Relaxed structures: Ca2Pd2Cu

In Ca2Pd2Cu, one Pd atom in 12 was replaced by Ni or Pt. All runs used one cell of 30 atoms, in which the atoms and the lattice relaxed.

Ca2Pd2Cu (C2/m), relaxed in r2SCAN:
{"group": "C2/m", "cell": {"a": 7.055, "b": 8.555, "c": 4.273, "beta": 127.26}, "sites": [["Ca", "4g", 0, 0.302, 0], ["Cu", "2c", 0, 0, 0.5], ["Pd", "4i", 0.2465, 0.5, 0.7464]]}

Ca2Pd2Cu (started in C2/m), relaxed in PBEsol (doubtful: it relaxed to a cell whose proportions differ from the given one's by over 8%):
{"group": "Immm", "cell": {"a": 4.25, "b": 5.546, "c": 8.496}, "sites": [["Ca", "4i", 0, 0, 0.3019], ["Cu", "2b", 0, 0.5, 0.5], ["Pd", "4g", 0, 0.2541, 0]]}

Ca2Pd2Cu (started in C2/m), relaxed in r2SCAN+rVV10:
{"group": "Immm", "cell": {"a": 4.253, "b": 5.59, "c": 8.508}, "sites": [["Ca", "4i", 0, 0, 0.3017], ["Cu", "2b", 0, 0.5, 0.5], ["Pd", "4g", 0, 0.2539, 0]]}

Ca2Pd2Cu (started in C2/m), relaxed in HSE06:
{"group": "Immm", "cell": {"a": 4.304, "b": 5.72, "c": 8.549}, "sites": [["Ca", "4i", 0, 0, 0.3008], ["Cu", "2b", 0, 0.5, 0.5], ["Pd", "4g", 0, 0.2555, 0]]}

Ca2Pd2Cu (started in C2/m), relaxed in HSE03:
{"group": "Immm", "cell": {"a": 4.308, "b": 5.717, "c": 8.555}, "sites": [["Ca", "4i", 0, 0, 0.3008], ["Cu", "2b", 0, 0.5, 0.5], ["Pd", "4g", 0, 0.2555, 0]]}

Ni substituting for Pd in Ca2Pd2Cu (C2/m), 1 in 12, relaxed in r2SCAN:
30
Lattice="8.533 0.0009 0 0 0 8.5693 -2.1342 -8.3511 4.2846" pbc="T T T"
Ca 2.13 -2.775 1.691
Ca 6.403 -2.78 1.7
Ca 4.267 0.001 2.592
Cu -0.043 -8.269 4.285
Cu 4.308 -8.267 4.285
Ni 6.4 -7.003 4.285
Pd 2.132 -6.933 4.285
Pd 6.399 -4.331 4.285
Pd 2.133 -4.194 4.285
Cu -0.016 -2.813 4.285
Cu 4.282 -2.809 4.285
Pd 2.131 -1.384 4.285
Pd 6.402 -1.4 4.285
Ca -0.012 -5.58 5.977
Ca 4.277 -5.579 5.978
Ca 4.267 0.001 5.977
Ca 6.399 -8.336 6.868
Ca 2.13 -2.775 6.878
Ca 6.403 -2.78 6.87
Pd 0 -6.977 8.569
Pd 4.264 -6.986 8.569
Cu 2.133 -5.56 8.569
Cu 6.399 -5.56 8.569
Pd 0.001 -4.14 8.569
Pd 4.266 -4.143 8.569
Pd -0.002 -1.358 8.569
Pd 4.268 -1.381 8.569
Ca 6.399 -8.336 10.271
Ca -0.012 -5.58 11.161
Ca 4.277 -5.579 11.16

Ni substituting for Pd in Ca2Pd2Cu (C2/m), 1 in 12, relaxed in PBEsol (doubtful: it relaxed to a cell whose proportions differ from the given one's by over 8%):
30
Lattice="8.4862 0.0003 0 0 0 8.5083 -2.1219 -8.2526 4.2542" pbc="T T T"
Ca 2.119 -2.743 1.681
Ca 6.367 -2.748 1.689
Ca 4.243 0 2.573
Cu -0.04 -8.177 4.254
Cu 4.282 -8.175 4.254
Ni 6.365 -6.906 4.254
Pd 2.121 -6.848 4.254
Pd 6.363 -4.279 4.254
Pd 2.122 -4.15 4.254
Cu -0.015 -2.781 4.254
Cu 4.258 -2.777 4.254
Pd 2.119 -1.363 4.254
Pd 6.368 -1.38 4.254
Ca -0.011 -5.513 5.937
Ca 4.253 -5.513 5.937
Ca 4.243 0 5.936
Ca 6.364 -8.238 6.816
Ca 2.119 -2.743 6.827
Ca 6.367 -2.748 6.82
Pd 0 -6.898 8.508
Pd 4.242 -6.909 8.508
Cu 2.122 -5.496 8.508
Cu 6.364 -5.495 8.508
Pd 0.001 -4.086 8.508
Pd 4.243 -4.092 8.508
Pd 4.244 -1.369 8.508
Pd -0.002 -1.347 8.508
Ca 6.364 -8.238 10.201
Ca -0.011 -5.513 11.08
Ca 4.253 -5.513 11.079

Ni substituting for Pd in Ca2Pd2Cu (C2/m), 1 in 12, relaxed in r2SCAN+rVV10:
30
Lattice="8.4948 0.0007 0 0 0 8.5215 -2.1244 -8.313 4.2608" pbc="T T T"
Ca 2.121 -2.762 1.684
Ca 6.374 -2.767 1.693
Ca 4.247 0 2.575
Cu -0.042 -8.233 4.261
Cu 4.288 -8.231 4.261
Ni 6.371 -6.967 4.261
Pd 2.123 -6.899 4.261
Pd 6.37 -4.313 4.261
Pd 2.124 -4.177 4.261
Cu -0.016 -2.8 4.261
Cu 4.263 -2.797 4.261
Pd 2.121 -1.376 4.261
Pd 6.374 -1.391 4.261
Ca -0.011 -5.554 5.947
Ca 4.257 -5.553 5.948
Ca 4.247 0 5.946
Ca 6.37 -8.298 6.827
Ca 2.121 -2.762 6.838
Ca 6.374 -2.767 6.829
Pd 4.245 -6.956 8.522
Pd 0 -6.947 8.522
Cu 2.124 -5.535 8.522
Cu 6.37 -5.535 8.522
Pd 0.001 -4.119 8.522
Pd 4.247 -4.122 8.522
Pd -0.002 -1.356 8.522
Pd 4.249 -1.376 8.522
Ca 6.37 -8.298 10.216
Ca -0.011 -5.554 11.096
Ca 4.257 -5.553 11.095

Ni substituting for Pd in Ca2Pd2Cu (C2/m), 1 in 12, relaxed in HSE06:
30
Lattice="8.5921 0.0003 0 0 0 8.5456 -2.1483 -8.5229 4.2728" pbc="T T T"
Ca 2.146 -2.837 1.698
Ca 6.446 -2.838 1.706
Cu -0.042 -8.452 4.273
Cu 4.337 -8.45 4.273
Pd 2.147 -7.067 4.273
Ni 6.445 -7.125 4.273
Pd 6.443 -4.412 4.273
Pd 2.148 -4.292 4.273
Cu -0.017 -2.867 4.273
Cu 4.313 -2.863 4.273
Pd 2.145 -1.401 4.273
Pd 6.447 -1.402 4.273
Ca -0.014 -5.695 5.969
Ca 4.309 -5.695 5.97
Ca 2.147 -8.522 6.847
Ca 6.445 -8.508 6.833
Ca 2.146 -2.837 6.847
Ca 6.446 -2.838 6.84
Pd 0 -7.134 8.546
Pd 4.296 -7.137 8.546
Cu 2.148 -5.676 8.546
Cu 6.444 -5.676 8.546
Pd 0 -4.218 8.546
Pd 4.297 -4.217 8.546
Pd -0.002 -1.41 8.546
Pd 4.298 -1.421 8.546
Ca 2.147 -8.522 10.245
Ca 6.445 -8.508 10.259
Ca -0.014 -5.695 11.122
Ca 4.309 -5.695 11.122

Pt substituting for Pd in Ca2Pd2Cu (C2/m), 1 in 12, relaxed in r2SCAN:
30
Lattice="8.5447 0.0008 0 0 0 8.5572 -2.137 -8.4142 4.2786" pbc="T T T"
Ca 2.135 -2.811 1.695
Ca 6.409 -2.799 1.693
Ca 4.271 0.001 2.584
Cu -0.003 -8.404 4.279
Cu 4.274 -8.403 4.279
Pd 2.136 -6.988 4.279
Pt 6.409 -6.989 4.279
Pd 2.135 -4.229 4.279
Pd 6.407 -4.228 4.279
Cu 0 -2.802 4.279
Cu 4.272 -2.801 4.279
Pd 2.136 -1.384 4.279
Pd 6.408 -1.385 4.279
Ca -0.016 -5.617 5.966
Ca 4.287 -5.618 5.967
Ca 4.271 0.001 5.973
Ca -2.136 -8.407 6.86
Ca 2.135 -2.811 6.863
Ca 6.409 -2.799 6.864
Pd -0.001 -7.031 8.557
Pd 4.271 -7.031 8.557
Cu 2.136 -5.609 8.557
Cu 6.408 -5.608 8.557
Pd -0.001 -4.191 8.557
Pd 4.274 -4.186 8.557
Pd 0.001 -1.426 8.557
Pd 4.271 -1.417 8.557
Ca -2.136 -8.407 10.255
Ca -0.016 -5.617 11.148
Ca 4.287 -5.618 11.148

Pt substituting for Pd in Ca2Pd2Cu (C2/m), 1 in 12, relaxed in PBEsol (doubtful: it relaxed to a cell whose proportions differ from the given one's by over 8%):
30
Lattice="8.4951 0.0003 0 0 0 8.502 -2.1241 -8.313 4.251" pbc="T T T"
Ca 2.123 -2.776 1.685
Ca 6.372 -2.767 1.684
Ca 4.247 0 2.566
Cu -0.001 -8.304 4.251
Cu 4.249 -8.303 4.251
Pd 2.124 -6.9 4.251
Pt 6.372 -6.903 4.251
Pd 2.123 -4.181 4.251
Pd 6.37 -4.183 4.251
Cu -0.001 -2.768 4.251
Cu 4.247 -2.768 4.251
Pd 2.124 -1.364 4.251
Pd 6.371 -1.365 4.251
Ca -0.013 -5.549 5.93
Ca 4.26 -5.549 5.931
Ca 4.247 0 5.936
Ca 6.372 -8.306 6.815
Ca 2.123 -2.776 6.817
Ca 6.372 -2.767 6.818
Pd 0 -6.951 8.502
Pd 4.246 -6.951 8.502
Cu 2.124 -5.542 8.502
Cu 6.371 -5.541 8.502
Pd 0 -4.136 8.502
Pd 4.249 -4.132 8.502
Pd 0.001 -1.412 8.502
Pd 4.247 -1.405 8.502
Ca 6.372 -8.306 10.189
Ca -0.013 -5.549 11.074
Ca 4.26 -5.549 11.073

Pt substituting for Pd in Ca2Pd2Cu (C2/m), 1 in 12, relaxed in r2SCAN+rVV10:
30
Lattice="8.5039 0.0008 0 0 0 8.5104 -2.1268 -8.3773 4.2552" pbc="T T T"
Ca 2.125 -2.798 1.688
Ca 6.379 -2.787 1.686
Ca 4.251 0.001 2.567
Cu -0.002 -8.368 4.255
Cu 4.253 -8.367 4.255
Pd 2.125 -6.955 4.255
Pt 6.378 -6.956 4.255
Pd 2.125 -4.212 4.255
Pd 6.377 -4.212 4.255
Cu 0 -2.79 4.255
Cu 4.251 -2.789 4.255
Pd 2.126 -1.376 4.255
Pd 6.378 -1.377 4.255
Ca -0.015 -5.592 5.937
Ca 4.266 -5.593 5.937
Ca 4.251 0.001 5.943
Ca -2.126 -8.371 6.821
Ca 2.125 -2.798 6.823
Ca 6.379 -2.787 6.824
Pd 0 -7.003 8.51
Pd 4.251 -7.003 8.51
Cu 2.126 -5.585 8.51
Cu 6.377 -5.583 8.51
Pd -0.001 -4.17 8.51
Pd 4.253 -4.165 8.51
Pd 0.001 -1.422 8.51
Pd 4.251 -1.413 8.51
Ca -2.126 -8.371 10.2
Ca -0.015 -5.592 11.084
Ca 4.266 -5.593 11.083

Pt substituting for Pd in Ca2Pd2Cu (C2/m), 1 in 12, relaxed in HSE06:
30
Lattice="8.6057 0.0009 0 0 0 8.5473 -2.1523 -8.5663 4.2736" pbc="T T T"
Ca 2.15 -2.863 1.703
Ca 6.456 -2.85 1.702
Ca 4.302 0.001 2.571
Cu -0.005 -8.552 4.274
Cu 4.307 -8.551 4.274
Pd 2.15 -7.103 4.274
Pt 6.455 -7.103 4.274
Pd 2.15 -4.317 4.274
Pd 6.453 -4.322 4.274
Cu -0.002 -2.854 4.274
Cu 4.303 -2.853 4.274
Pd 2.151 -1.398 4.274
Pd 6.454 -1.4 4.274
Ca -0.018 -5.721 5.968
Ca 4.32 -5.722 5.968
Ca 4.302 0.001 5.976
Ca -2.151 -8.558 6.84
Ca 2.15 -2.863 6.844
Ca 6.456 -2.85 6.846
Pd 0 -7.17 8.547
Pd 4.301 -7.171 8.547
Cu 2.151 -5.709 8.547
Cu 6.454 -5.709 8.547
Pd -0.002 -4.252 8.547
Pd 4.305 -4.249 8.547
Pd 0.001 -1.457 8.547
Pd 4.302 -1.452 8.547
Ca -2.151 -8.558 10.254
Ca -0.018 -5.721 11.127
Ca 4.32 -5.722 11.126

Pt substituting for Pd in Ca2Pd2Cu (C2/m), 1 in 12, relaxed in HSE03:
30
Lattice="8.6117 0.0005 0 0 0 8.5538 -2.1534 -8.5628 4.2769" pbc="T T T"
Ca 2.151 -2.862 1.704
Ca 6.46 -2.849 1.703
Ca 4.305 0 2.573
Cu -0.005 -8.549 4.277
Cu 4.31 -8.548 4.277
Pd 2.152 -7.1 4.277
Pt 6.459 -7.101 4.277
Pd 2.152 -4.316 4.277
Pd 6.458 -4.321 4.277
Cu -0.001 -2.853 4.277
Cu 4.306 -2.852 4.277
Pd 2.153 -1.397 4.277
Pd 6.458 -1.4 4.277
Ca -0.018 -5.718 5.972
Ca 4.323 -5.72 5.973
Ca 4.305 0 5.981
Ca -2.152 -8.555 6.846
Ca 2.151 -2.862 6.85
Ca 6.46 -2.849 6.851
Pd 0.001 -7.167 8.554
Pd 4.304 -7.169 8.554
Cu 2.153 -5.707 8.554
Cu 6.459 -5.707 8.554
Pd -0.002 -4.25 8.554
Pd 4.308 -4.248 8.554
Pd 0.001 -1.456 8.554
Pd 4.305 -1.452 8.554
Ca -2.152 -8.555 10.262
Ca -0.018 -5.718 11.135
Ca 4.323 -5.72 11.135
